Crystal record: ScTaB4 (Pmmm)

This crystal was derived from ScVB4 (Pmmm; itself made from TiB2 by substitution) by replacing V by Ta.

Structure relaxed by PBE in the program GPAW. Relaxed separately: the machine-learned potential MACE-MPA-0.

Computing times, on virtual CPUs of a shared server
Method | k-points | One run
PBE (GPAW) | 12×11×7 | 1.8 min on 2 CPUs
MS2 (GPAW) | 12×11×7 | 1.8 min on 4 CPUs
MACE-MPA-0 | n/a | under 1 s on 1 CPU
One run is the wall time to compute the 6-atom cell from scratch, at fixed geometry with those k-points, plus any analysis of its bands, orbitals and charges, which differs between methods.

The density of states is a broadened average over interpolated bands, and can be 20% or more from the value at the Fermi level itself.

The crystal is orthorhombic (Pmmm). Its primitive cell in POSCAR format:
ScTaB4
1.0
3.0965 0 0
0 3.3936 0
0 0 5.3803
B Sc Ta
4 1 1
Direct
0.5 0.5 0.1658
0 0.5 0.3322
0 0.5 0.6678
0.5 0.5 0.8342
0.5 0 0.5
0 0 0

Formation energy (eV/atom): PBE gives −0.899, MACE-MPA-0 gives −0.874
Volume per atom (Å³): PBE gives 9.42, MACE-MPA-0 gives 9.54
Bulk modulus (GPa): MACE-MPA-0 gives 259
Density of states at E_F (states/eV per atom): PBE gives 0.11

It has no band gap in PBE, and the states at the Fermi level are mainly Ta d and Sc d.

At 0 K, MACE-MPA-0 finds no imaginary vibration in a supercell of 48 atoms.